Relaxed structures: In2CO

Films of In2CO with (11-20) faces were cut to different thicknesses. Each has the bulk's composition, and bare surfaces. The in-plane lattice was held at the bulk's, and all atoms relaxed.

In2CO (P-6m2), relaxed in PBEsol (Quantum ESPRESSO):
{"group": "P-6m2", "cell": {"a": 3.861, "c": 4.723}, "sites": [["C", "1e", "2/3", "1/3", 0], ["In", "1a", 0, 0, 0], ["In", "1f", "2/3", "1/3", 0.5], ["O", "1b", 0, 0, 0.5]]}

The (11-20) surface of In2CO (P-6m2), 3.9 Å film, relaxed in PBEsol (Quantum ESPRESSO):
8
Lattice="4.7231 0 0 0 6.6871 0 0 0 14.9359" pbc="T T F"
In 0.295 5.294 6.115
C 2.657 5.294 6.154
O 0.295 0.278 7.469
In 2.657 0.279 7.468
O 0.295 3.622 7.467
In 2.657 3.622 7.467
In 0.295 1.951 8.821
C 2.657 1.951 8.782

The (11-20) surface of In2CO (P-6m2), 5.8 Å film, relaxed in PBEsol (Quantum ESPRESSO):
12
Lattice="4.7231 0 0 0 6.6871 0 0 0 16.8719" pbc="T T F"
In 0.295 5.612 6.329
C 2.657 5.581 6.411
O 0.295 3.436 6.702
In 2.657 3.48 6.792
In 0.295 2.124 8.436
C 2.657 2.051 8.436
In 2.657 6.526 8.436
O 0.295 6.577 8.436
In 2.657 3.48 10.08
O 0.295 3.436 10.17
In 0.295 5.612 10.543
C 2.657 5.581 10.461

The (11-20) surface of In2CO (P-6m2), 7.7 Å film, relaxed in PBEsol (Quantum ESPRESSO):
16
Lattice="4.7231 0 0 0 6.6871 0 0 0 18.8078" pbc="T T F"
In 0.295 5.586 6.215
C 2.657 5.548 6.319
O 0.295 3.545 7.008
In 2.657 3.546 7.035
O 0.295 6.618 8.265
In 2.657 6.605 8.262
In 0.295 2.129 8.624
C 2.657 2.088 8.602
C 2.657 5.432 10.206
In 0.295 5.472 10.184
O 0.295 3.275 10.543
In 2.657 3.261 10.546
O 0.295 0.202 11.8
In 2.657 0.202 11.773
C 2.657 2.204 12.489
In 0.295 2.242 12.593
